Relaxed structures: In2SeS

Sheets with different numbers of layers were taken from layered In2SeS, stacked as in the bulk. Each sheet stands free in vacuum, and its atoms and in-plane lattice relaxed.

In2SeS (Cm), relaxed in PBE+D3(BJ) (VASP):
{"group": "Cm", "cell": {"a": 16.535, "b": 3.961, "c": 12.321, "beta": 124.27}, "sites": [["In", "2a", 0.1511, 0, 0.9657], ["In", "2a", 0.1641, 0.5, 0.3348], ["In", "2a", 0.3144, 0.5, 0.2947], ["In", "2a", 0.3328, 0, 0.6664], ["In", "2a", 0.4856, 0, 0.6312], ["In", "2a", 0.4962, 0.5, 0.9966], ["S", "2a", 0.159, 0, 0.4616], ["S", "2a", 0.2677, 0.5, 0.0602], ["S", "2a", 0.3232, 0.5, 0.7889], ["Se", "2a", 0.1142, 0, 0.7272], ["Se", "2a", 0.4427, 0, 0.3888], ["Se", "2a", 0.4797, 0, 0.1262]]}

A sheet of In2SeS (Cm), 1 layer, relaxed in PBE+D3(BJ) (VASP):
12
Lattice="10.4321 -0.0007 0 -0.7486 3.8812 0 0 0 18.476" pbc="T T F"
Se 8.955 1.727 6.476
S 2.283 0.44 6.7
S 5.189 3.013 6.676
In 0.037 0.007 7.818
In 6.692 1.291 7.807
In 2.989 2.589 7.873
In 6.737 1.299 10.603
In 9.673 3.878 10.614
In 2.989 2.589 10.671
S 8.951 1.726 11.762
Se 2.21 0.426 11.993
Se 5.265 3.028 11.967

A sheet of In2SeS (Cm), 2 layers, relaxed in PBE+D3(BJ) (VASP):
24
Lattice="10.4419 -0.0014 0 -0.7495 3.8861 0 0 0 26.6738" pbc="T T F"
Se 8.963 1.729 6.472
S 2.279 0.44 6.688
S 5.195 3.017 6.676
In 0.035 0.007 7.811
In 6.7 1.292 7.803
In 2.986 2.591 7.857
In 6.748 1.302 10.598
In 9.682 3.883 10.608
In 2.98 2.59 10.652
S 8.964 1.729 11.754
Se 5.259 3.03 11.938
Se 2.213 0.427 11.972
Se 7.549 3.471 14.701
S 4.519 0.872 14.889
S 0.857 2.181 14.912
In 9.057 1.747 16.036
In 5.278 3.033 16.012
In 2.315 0.446 16.075
In 9.009 1.738 18.83
In 5.321 3.042 18.807
In 2.318 0.447 18.871
S 7.533 3.468 19.971
Se 4.594 0.886 20.166
Se 0.795 2.169 20.196
